Crystal record: Ti2NF2Br (Pmmm)

The starting structure is that of TiOF (P4/mmm), with O replaced by equal parts of N and Br in one ordered arrangement.

We optimised the atoms and lattice with plane-wave PBEsol in VASP, keeping the symmetry. For comparison we relaxed it with the machine-learned potential SevenNet-l3i5.

Computing times, on virtual CPUs of a shared server
Method | k-points | One run
PBEsol (VASP) | 12×9×5 | 2.7 min on 1 CPU
r2SCAN (VASP) | 12×9×5 | 4.4 min on 2 CPUs
SevenNet-l3i5 | n/a | under 1 s on 1 CPU
One run is the wall time to compute the 6-atom cell from scratch, at fixed geometry with those k-points, plus any analysis of its bands, orbitals and charges, which differs between methods.

The density of states is a broadened average over interpolated bands, and can be 20% or more from the value at the Fermi level itself. The formation energy's elemental references include the Br2 molecule.

The crystal is orthorhombic (Pmmm). Its primitive cell in extended XYZ format, in Å:
6
Lattice="3.1049 0 0 0 3.8996 0 0 0 6.9735" pbc="T T T"
N 1.552 0 0
F 0 1.95 5.477
F 0 1.95 1.497
Ti 0 0 5.709
Ti 0 0 1.264
Br 1.552 0 3.487

Formation energy (eV/atom): PBEsol gives −2.256, SevenNet-l3i5 gives −2.159
Bulk modulus (GPa): PBEsol gives 117, SevenNet-l3i5 gives 98
Density of states within 0.4 eV of E_F (states/eV per atom): PBEsol gives 0.39
Shear modulus (GPa): PBEsol gives 66, SevenNet-l3i5 gives 33

At 0 K, PBEsol finds no imaginary vibration at the zone centre, though SevenNet-l3i5 finds it unstable, with imaginary vibration in a supercell of 48 atoms (down to 105i cm⁻¹).